Relaxed structures: PdNiAuIn2

Films of PdNiAuIn2 with (11-20) faces were cut to different thicknesses. Each has the bulk's composition, and bare surfaces. Indices refer to the conventional cell of the ordered crystal (P3m1). The in-plane lattice was held at the bulk's, and all atoms relaxed.

PdNiAuIn2 (P3m1), relaxed in r2SCAN+rVV10:
{"group": "P3m1", "cell": {"a": 4.348, "c": 5.414}, "sites": [["Au", "1b", "1/3", "2/3", 0.3505], ["In", "1a", 0, 0, 0.6159], ["In", "1c", "2/3", "1/3", 0.0636], ["Ni", "1a", 0, 0, 0.1196], ["Pd", "1b", "1/3", "2/3", 0.8504]]}

The (11-20) surface of PdNiAuIn2 (P3m1), 4.3 Å film, relaxed in r2SCAN:
10
Lattice="5.4337 0 0 0 7.5705 0 0 0 15.1732" pbc="T T F"
In 5.104 1.273 6.165
In 2.077 6.208 6.504
Pd 0.77 3.834 6.729
Au 3.528 3.89 6.725
Ni 4.822 6.245 6.674
Pd 0.77 0.049 8.445
Au 3.528 0.105 8.448
Ni 4.822 2.459 8.5
In 2.077 2.423 8.669
In 5.104 5.058 9.008

The (11-20) surface of PdNiAuIn2 (P3m1), 4.3 Å film, relaxed in PBEsol:
10
Lattice="5.3987 0 0 0 7.5262 0 0 0 15.1732" pbc="T T F"
In 5.055 1.275 6.182
In 2.072 6.172 6.514
Pd 0.767 3.817 6.737
Au 3.509 3.857 6.719
Ni 4.793 6.203 6.663
Pd 0.767 0.053 8.436
Au 3.509 0.094 8.454
Ni 4.793 2.44 8.51
In 2.072 2.409 8.659
In 5.055 5.038 8.992

The (11-20) surface of PdNiAuIn2 (P3m1), 4.3 Å film, relaxed in r2SCAN+rVV10:
10
Lattice="5.414 0 0 0 7.531 0 0 0 15.1732" pbc="T T F"
In 5.079 1.27 6.171
In 2.073 6.183 6.49
Pd 0.77 3.812 6.733
Au 3.515 3.862 6.725
Ni 4.805 6.21 6.665
Pd 0.77 0.047 8.44
Au 3.515 0.097 8.448
Ni 4.805 2.445 8.508
In 2.073 2.418 8.683
In 5.079 5.035 9.002

The (11-20) surface of PdNiAuIn2 (P3m1), 6.5 Å film, relaxed in r2SCAN:
15
Lattice="5.4337 0 0 0 7.5705 0 0 0 17.3464" pbc="T T F"
In 5.034 1.268 6.368
In 2.08 6.258 6.523
Ni 4.792 6.282 6.493
Pd 0.809 3.778 6.62
Au 3.539 3.854 6.653
Pd 0.804 0.043 8.673
Au 3.53 0.009 8.673
In 2.086 2.458 8.673
Ni 4.799 2.506 8.673
In 5.177 5.098 8.673
Pd 0.809 3.778 10.726
Au 3.539 3.854 10.693
In 2.08 6.258 10.824
Ni 4.792 6.282 10.853
In 5.034 1.268 10.979

The (11-20) surface of PdNiAuIn2 (P3m1), 6.5 Å film, relaxed in PBEsol:
15
Lattice="5.3987 0 0 0 7.5262 0 0 0 17.3464" pbc="T T F"
In 4.996 1.266 6.374
In 2.069 6.22 6.547
Ni 4.764 6.241 6.504
Pd 0.804 3.761 6.627
Au 3.517 3.827 6.655
Pd 0.797 0.045 8.673
Au 3.511 0.011 8.673
In 2.077 2.45 8.673
Ni 4.774 2.485 8.673
In 5.128 5.062 8.673
Pd 0.804 3.761 10.72
Au 3.517 3.827 10.692
In 2.069 6.22 10.8
Ni 4.764 6.241 10.842
In 4.996 1.266 10.973

The (11-20) surface of PdNiAuIn2 (P3m1), 6.5 Å film, relaxed in r2SCAN+rVV10:
15
Lattice="5.414 0 0 0 7.531 0 0 0 17.3464" pbc="T T F"
In 5.011 1.261 6.369
In 2.074 6.234 6.527
Ni 4.776 6.245 6.495
Pd 0.808 3.759 6.623
Au 3.526 3.832 6.66
Pd 0.8 0.044 8.673
Au 3.519 0.005 8.673
In 2.079 2.447 8.673
Ni 4.784 2.488 8.673
In 5.156 5.07 8.673
Pd 0.808 3.759 10.723
Au 3.526 3.832 10.686
In 2.074 6.234 10.819
Ni 4.776 6.245 10.852
In 5.011 1.261 10.978

The (11-20) surface of PdNiAuIn2 (P3m1), 8.7 Å film, relaxed in r2SCAN:
20
Lattice="5.4337 0 0 0 7.5705 0 0 0 19.5196" pbc="T T F"
In 5.047 1.244 6.282
In 2.089 6.246 6.518
Ni 4.819 6.256 6.531
Au 3.536 3.866 6.648
Pd 0.8 3.791 6.671
Ni 4.787 2.518 8.532
Pd 0.805 0.03 8.589
Au 3.525 0.01 8.64
In 2.088 2.497 8.74
In 5.105 5.086 8.783
In 5.105 1.301 10.736
In 2.088 6.283 10.78
Pd 0.805 3.815 10.931
Au 3.525 3.795 10.879
Ni 4.787 6.304 10.987
Pd 0.8 0.006 12.848
Au 3.536 0.081 12.872
In 2.089 2.461 13.001
Ni 4.819 2.47 12.989
In 5.047 5.029 13.238

The (11-20) surface of PdNiAuIn2 (P3m1), 8.7 Å film, relaxed in PBEsol:
20
Lattice="5.3987 0 0 0 7.5262 0 0 0 19.5196" pbc="T T F"
In 5.013 1.241 6.299
In 2.08 6.206 6.54
Ni 4.788 6.211 6.546
Pd 0.792 3.774 6.684
Au 3.511 3.834 6.659
Ni 4.761 2.503 8.543
Pd 0.8 0.032 8.592
Au 3.506 0.014 8.64
In 2.077 2.49 8.749
In 5.065 5.054 8.788
In 5.065 1.291 10.732
In 2.077 6.253 10.77
Pd 0.8 3.795 10.928
Au 3.506 3.777 10.879
Ni 4.761 6.266 10.977
Pd 0.792 0.011 12.836
Au 3.511 0.071 12.861
In 2.08 2.443 12.979
Ni 4.788 2.448 12.973
In 5.013 5.004 13.221

The (11-20) surface of PdNiAuIn2 (P3m1), 8.7 Å film, relaxed in r2SCAN+rVV10:
20
Lattice="5.414 0 0 0 7.531 0 0 0 19.5196" pbc="T T F"
In 5.022 1.238 6.291
In 2.085 6.222 6.525
Ni 4.802 6.218 6.534
Pd 0.798 3.771 6.678
Au 3.521 3.84 6.659
Ni 4.77 2.503 8.54
Pd 0.804 0.032 8.593
Au 3.515 0.009 8.648
In 2.08 2.488 8.75
In 5.087 5.059 8.783
In 5.087 1.294 10.736
In 2.08 6.253 10.77
Pd 0.804 3.797 10.927
Au 3.515 3.774 10.872
Ni 4.77 6.268 10.979
Pd 0.798 0.006 12.841
Au 3.521 0.075 12.86
In 2.085 2.456 12.995
Ni 4.802 2.452 12.986
In 5.022 5.004 13.229
